Relaxed structures: TiMoCN

In TiMoCN, every Ti atom was replaced by Zr or Hf. Each began in the structure of TiMoCN, and the atoms and the lattice relaxed within its symmetry.

TiMoCN (R3m), unstable to distortion according to a learned potential, relaxed in AM05 (VASP):
{"group": "R3m", "cell": {"a": 3.011, "c": 14.917}, "sites": [["C", "3a", 0, 0, 0.2483], ["Mo", "3a", 0, 0, 0.9947], ["N", "3a", 0, 0, 0.7535], ["Ti", "3a", 0, 0, 0.5035]]}

HfMoCN (R3m), held on the lattice of TiMoCN, relaxed in r2SCAN (VASP):
{"group": "R3m", "cell": {"a": 3.035, "c": 15.094}, "sites": [["C", "3a", 0, 0, 0.2523], ["Hf", "3a", 0, 0, 0.5016], ["Mo", "3a", 0, 0, 0.9953], ["N", "3a", 0, 0, 0.7508]]}
